Crystal record: Ta3Nb3W4Mo4 (Cmmm)

Ta3Nb3W4Mo4 was derived from Ta3W2Mo2 (Fmmm; itself made from W by substitution) by replacing 50% of the Ta by Nb in an ordered pattern.

Our DFT code relaxed the cell in r2SCAN, with our DFT code's soft PAW datasets, plane waves to 500 eV, Gaussian smearing of 0.1 eV. A copy was also relaxed with the hybrid HSE06 (our DFT code) and PBEsol (our DFT code).

Computing times, on virtual CPUs of a shared AMD EPYC server
Method | k-points | One run
r2SCAN (our DFT code) | 11×7×7 | 2.6 min on 2 CPUs
r2SCAN (VASP) | 11×7×7 | not given
PBEsol (our DFT code) | 11×7×7 | 2.8 min on 1 CPU
r2SCAN+SOC (our DFT code) | 11×7×7 | 1.7 min on 6 CPUs
HISS (our DFT code) | 10×7×7 | 74 s on 16 CPUs
HSE06 (our DFT code) | 10×7×7 | 68 s on 16 CPUs
One run is the wall time to compute the 14-atom cell from scratch, at fixed geometry with those k-points, plus any analysis of its bands, orbitals and charges, which differs between methods.

HSE06 tends to make a metal's bands too wide and its moments too large, so a GGA is often nearer to measurement. The density of states is a broadened average over interpolated bands, and can be 20% or more from the value at the Fermi level itself.

Property | r2SCAN | HSE06 | PBEsol
Formation energy (eV/atom) | −0.062 | −0.066 | −0.068
Volume per atom (Å³) | 16.61 | 16.46 | 16.29
Bulk modulus (GPa) | n/a | n/a | 253
Density of states within 0.4 eV of E_F (states/eV per atom) | 0.61 | 0.52 | 0.62
Shear modulus (GPa) | n/a | n/a | 101

It has no band gap in r2SCAN, and the states at the Fermi level are mainly Nb d, Ta d and Mo d. It has none in HISS or HSE06 either. The machine-learned potential PET-MAD-S 1.6 disagrees on the bulk modulus, giving 169 GPa.

At 0 K, PBEsol finds no imaginary vibration at the zone centre.

The crystal is orthorhombic (Cmmm). Its primitive cell in fractional coordinates:
a, b, c = 3.202, 4.589, 15.988 Å; α, β, γ = 81.75°, 90°, 90°
Mo 0.5 0.6407 0.7186
Mo 0 0.1404 0.7192
Mo 0 0.8596 0.2808
Mo 0.5 0.3593 0.2814
Nb 0 0.7118 0.5763
Nb 0 0 0
Nb 0 0.2882 0.4237
Ta 0.5 0.2122 0.5756
Ta 0.5 0.5 0
Ta 0.5 0.7878 0.4244
W 0 0.5725 0.8551
W 0.5 0.0722 0.8557
W 0.5 0.9278 0.1443
W 0 0.4275 0.1449